Relaxed structures: SmMnSi

In SmMnSi, every Si atom was replaced by Ga or Ge. Each began in the structure of SmMnSi, and the atoms and the lattice relaxed within its symmetry.

SmMnSi (P4/nmm), spin-polarized, relaxed in PBEsol (VASP):
{"group": "P4/nmm", "origin": 2, "cell": {"a": 3.915, "c": 7.193}, "sites": [["Mn", "2a", 0.25, 0.75, 0], ["Si", "2c", 0.25, 0.25, 0.186], ["Sm", "2c", 0.25, 0.25, 0.6563]]}

SmMnGe (P4/nmm), held on the lattice of SmMnSi, spin-polarized, relaxed in PBEsol (VASP):
{"group": "P4/nmm", "origin": 2, "cell": {"a": 3.915, "c": 7.192}, "sites": [["Ge", "2c", 0.25, 0.25, 0.2009], ["Mn", "2a", 0.25, 0.75, 0], ["Sm", "2c", 0.25, 0.25, 0.6509]]}
